Relaxed structures: NiCuTe

Films of NiCuTe with (001) faces were cut to different thicknesses. Each has the bulk's composition, and bare surfaces. Indices refer to the conventional cell of the ordered crystal (P4/nmm). The in-plane lattice was held at the bulk's, and all atoms relaxed.

NiCuTe (P4/nmm), relaxed in PBEsol:
{"group": "P4/nmm", "origin": 2, "cell": {"a": 4.016, "c": 5.764}, "sites": [["Cu", "2c", 0.25, 0.25, 0.7336], ["Ni", "2a", 0.25, 0.75, 0], ["Te", "2c", 0.25, 0.25, 0.2793]]}

NiCuTe (P4/nmm), relaxed in r2SCAN+rVV10:
{"group": "P4/nmm", "origin": 2, "cell": {"a": 4.04, "c": 5.771}, "sites": [["Cu", "2c", 0.25, 0.25, 0.7341], ["Ni", "2a", 0.25, 0.75, 0], ["Te", "2c", 0.25, 0.25, 0.2764]]}

The (001) surface of NiCuTe (P4/nmm), 5.8 Å film, relaxed in r2SCAN:
6
Lattice="4.0663 0 0 0 4.0663 0 0 0 16.2198" pbc="T T F"
Te 2.033 0 6.398
Cu 0 2.033 6.732
Ni 0 0 8.11
Ni 2.033 2.033 8.11
Cu 2.033 0 9.488
Te 0 2.033 9.821

The (001) surface of NiCuTe (P4/nmm), 5.8 Å film, relaxed in PBEsol:
6
Lattice="4.0161 0 0 0 4.0161 0 0 0 16.2198" pbc="T T F"
Te 2.008 0 6.389
Cu 0 2.008 6.707
Ni 0 0 8.11
Ni 2.008 2.008 8.11
Cu 2.008 0 9.513
Te 0 2.008 9.831

The (001) surface of NiCuTe (P4/nmm), 5.8 Å film, relaxed in r2SCAN+rVV10:
6
Lattice="4.0404 0 0 0 4.0404 0 0 0 16.2198" pbc="T T F"
Te 2.02 0 6.392
Cu 0 2.02 6.721
Ni 0 0 8.11
Ni 2.02 2.02 8.11
Cu 2.02 0 9.498
Te 0 2.02 9.827

The (001) surface of NiCuTe (P4/nmm), 11.5 Å film, relaxed in r2SCAN:
12
Lattice="4.0663 0 0 0 4.0663 0 0 0 21.9839" pbc="T T F"
Te 2.033 0 6.405
Cu 0 2.033 6.699
Ni 0 0 8.097
Ni 2.033 2.033 8.097
Cu 2.033 0 9.603
Te 0 2.033 9.701
Te 2.033 0 12.283
Cu 0 2.033 12.381
Ni 0 0 13.887
Ni 2.033 2.033 13.887
Cu 2.033 0 15.285
Te 0 2.033 15.579

The (001) surface of NiCuTe (P4/nmm), 11.5 Å film, relaxed in PBEsol:
12
Lattice="4.0161 0 0 0 4.0161 0 0 0 21.9839" pbc="T T F"
Te 2.008 0 6.406
Cu 0 2.008 6.687
Ni 0 0 8.11
Ni 2.008 2.008 8.11
Cu 2.008 0 9.62
Te 0 2.008 9.732
Te 2.008 0 12.252
Cu 0 2.008 12.363
Ni 0 0 13.874
Ni 2.008 2.008 13.874
Cu 2.008 0 15.297
Te 0 2.008 15.578

The (001) surface of NiCuTe (P4/nmm), 11.5 Å film, relaxed in r2SCAN+rVV10:
12
Lattice="4.0404 0 0 0 4.0404 0 0 0 21.9839" pbc="T T F"
Te 2.02 0 6.401
Cu 0 2.02 6.694
Ni 0 0 8.105
Ni 2.02 2.02 8.105
Cu 2.02 0 9.614
Te 0 2.02 9.71
Te 2.02 0 12.274
Cu 0 2.02 12.37
Ni 0 0 13.879
Ni 2.02 2.02 13.879
Cu 2.02 0 15.29
Te 0 2.02 15.583

The (001) surface of NiCuTe (P4/nmm), 17.3 Å film, relaxed in r2SCAN:
18
Lattice="4.0663 0 0 0 4.0663 0 0 0 27.748" pbc="T T F"
Te 2.033 0 6.395
Cu 0 2.033 6.689
Ni 0 0 8.088
Ni 2.033 2.033 8.088
Cu 2.033 0 9.589
Te 0 2.033 9.69
Te 2.033 0 12.282
Cu 0 2.033 12.339
Ni 0 0 13.874
Ni 2.033 2.033 13.874
Cu 2.033 0 15.409
Te 0 2.033 15.467
Te 2.033 0 18.058
Cu 0 2.033 18.159
Ni 0 0 19.66
Ni 2.033 2.033 19.66
Cu 2.033 0 21.059
Te 0 2.033 21.353

The (001) surface of NiCuTe (P4/nmm), 17.3 Å film, relaxed in PBEsol:
18
Lattice="4.0161 0 0 0 4.0161 0 0 0 27.748" pbc="T T F"
Te 2.008 0 6.408
Cu 0 2.008 6.687
Ni 0 0 8.112
Ni 2.008 2.008 8.112
Cu 2.008 0 9.619
Te 0 2.008 9.731
Te 2.008 0 12.262
Cu 0 2.008 12.338
Ni 0 0 13.874
Ni 2.008 2.008 13.874
Cu 2.008 0 15.41
Te 0 2.008 15.486
Te 2.008 0 18.017
Cu 0 2.008 18.129
Ni 0 0 19.636
Ni 2.008 2.008 19.636
Cu 2.008 0 21.061
Te 0 2.008 21.34

The (001) surface of NiCuTe (P4/nmm), 17.3 Å film, relaxed in r2SCAN+rVV10:
18
Lattice="4.0404 0 0 0 4.0404 0 0 0 27.748" pbc="T T F"
Te 2.02 0 6.399
Cu 0 2.02 6.692
Ni 0 0 8.104
Ni 2.02 2.02 8.104
Cu 2.02 0 9.608
Te 0 2.02 9.706
Te 2.02 0 12.277
Cu 0 2.02 12.338
Ni 0 0 13.874
Ni 2.02 2.02 13.874
Cu 2.02 0 15.41
Te 0 2.02 15.471
Te 2.02 0 18.042
Cu 0 2.02 18.14
Ni 0 0 19.644
Ni 2.02 2.02 19.644
Cu 2.02 0 21.056
Te 0 2.02 21.349
